Relaxed structures: YScO3

In YScO3, every Y atom was replaced by In or La. Each began in the structure of YScO3, and the atoms and the lattice relaxed within its symmetry.

InScO3 (R3c), relaxed in LDA (GPAW):
{"group": "R3c", "cell": {"a": 5.344, "c": 14.25}, "sites": [["In", "6a", 0, 0, 0.1409], ["O", "18b", 0.0432, 0.3604, 0.9182], ["Sc", "6a", 0, 0, 0.3544]]}

InScO3 (R3c), held on the lattice of YScO3, relaxed in r2SCAN (VASP):
{"group": "R3c", "cell": {"a": 5.571, "c": 14.412}, "sites": [["In", "6a", 0, 0, 0.1407], ["O", "18b", 0.0416, 0.3618, 0.9181], ["Sc", "6a", 0, 0, 0.355]]}

InScO3 (R3c), held on the lattice of YScO3, relaxed in PBEsol (VASP):
{"group": "R3c", "cell": {"a": 5.541, "c": 14.295}, "sites": [["In", "6a", 0, 0, 0.36], ["O", "18b", 0.0153, 0.3055, 0.7484], ["Sc", "6a", 0, 0, 0.1448]]}

InScO3 (R3c), held on the lattice of YScO3, relaxed in LDA (GPAW):
{"group": "R3c", "cell": {"a": 5.48, "c": 14.067}, "sites": [["In", "6a", 0, 0, 0.3603], ["O", "18b", 0.015, 0.3052, 0.7483], ["Sc", "6a", 0, 0, 0.1446]]}
